Relaxed structures: TiCo2Al2

A uniaxial stress strained TiCo2Al2 along [0001]. Positive strain is tensile. The atoms and the rest of the lattice relaxed, so that the only stress is the imposed one.

TiCo2Al2 (R3m), -1% uniaxial strain along [0001], spin-polarized, relaxed in PBEsol (VASP):
{"group": "R3m", "cell": {"a": 2.751, "c": 29.679}, "sites": [["Al", "3a", 0, 0, 0.1992], ["Al", "3a", 0, 0, 0.4069], ["Co", "3a", 0, 0, 0.5972], ["Co", "3a", 0, 0, 0.803], ["Ti", "3a", 0, 0, 0.9937]]}

TiCo2Al2 (R3m), -2% uniaxial strain along [0001], spin-polarized, relaxed in PBEsol (VASP):
{"group": "R3m", "cell": {"a": 2.762, "c": 29.379}, "sites": [["Al", "3a", 0, 0, 0.1992], ["Al", "3a", 0, 0, 0.4069], ["Co", "3a", 0, 0, 0.5974], ["Co", "3a", 0, 0, 0.8029], ["Ti", "3a", 0, 0, 0.9936]]}

TiCo2Al2 (R3m), -3% uniaxial strain along [0001], spin-polarized, relaxed in PBEsol (VASP):
{"group": "R3m", "cell": {"a": 2.773, "c": 29.079}, "sites": [["Al", "3a", 0, 0, 0.5932], ["Al", "3a", 0, 0, 0.8007], ["Co", "3a", 0, 0, 0.1971], ["Co", "3a", 0, 0, 0.4025], ["Ti", "3a", 0, 0, 0.0065]]}

TiCo2Al2 (R3m), -3% uniaxial strain along [0001], other dimensions held, spin-polarized, relaxed in PBEsol (VASP):
{"group": "R3m", "cell": {"a": 2.74, "c": 29.079}, "sites": [["Al", "3a", 0, 0, 0.1993], ["Al", "3a", 0, 0, 0.4067], ["Co", "3a", 0, 0, 0.5972], ["Co", "3a", 0, 0, 0.8029], ["Ti", "3a", 0, 0, 0.9939]]}
